Computed properties of Cr2Cl3I3 (Amm2)

Cr2Cl3I3 was built from Ti2Cl3I3 (Amm2; itself made from TiI3 by substitution) by replacing Ti by Cr.

VASP relaxed the cell in rev-vdW-DF2, with PBE PAW potentials (Cl, Cr_pv, I), a 500 eV cutoff, Gaussian smearing of 0.1 eV. That geometry also served for the hybrid HSE03 (VASP).

Computing times, on virtual CPUs of a shared server
Method | k-points | One run
rev-vdW-DF2 (VASP) | 6×6×6 | 2.6 min on 16 CPUs
HSE03 (VASP) | 3×3×3 | 14 min on 8 CPUs
One run is the wall time to compute the 8-atom cell from scratch, at fixed geometry with those k-points, plus any analysis of its bands, orbitals and charges, which differs between methods.

Spin-orbit coupling is left out of the properties listed below, though the crystal holds I. The formation energy's elemental references include the I2 molecule. The spins were started parallel, and another order may lie lower.

data_Cr2Cl3I3
_symmetry_space_group_name_H-M 'Amm2'
_symmetry_Int_Tables_number 38
_cell_length_a 6.203
_cell_length_b 11.508
_cell_length_c 6.666
_cell_angle_alpha 90
_cell_angle_beta 90
_cell_angle_gamma 90
loop_
_atom_site_label
_atom_site_fract_x
_atom_site_fract_y
_atom_site_fract_z
Cl1 0.5 0.1376 0.1513
Cl2 0 0 0.2842
Cr1 0.2542 0 0.0161
I1 0 0.3367 0.3496
I2 0.5 0 0.6817

Band gap (eV): rev-vdW-DF2 gives 0.86, HSE03 gives 1.67
Formation energy (eV/atom): rev-vdW-DF2 gives −0.938
Spin moment per atom (μB): rev-vdW-DF2 gives 0.75, HSE03 gives 0.75
Volume per atom (Å³): rev-vdW-DF2 gives 29.74
Harmonic-mean hole mass (m_e): rev-vdW-DF2 gives 2.13

In rev-vdW-DF2 the valence edge is mainly I p and Cr d; the conduction edge is mainly Cr d.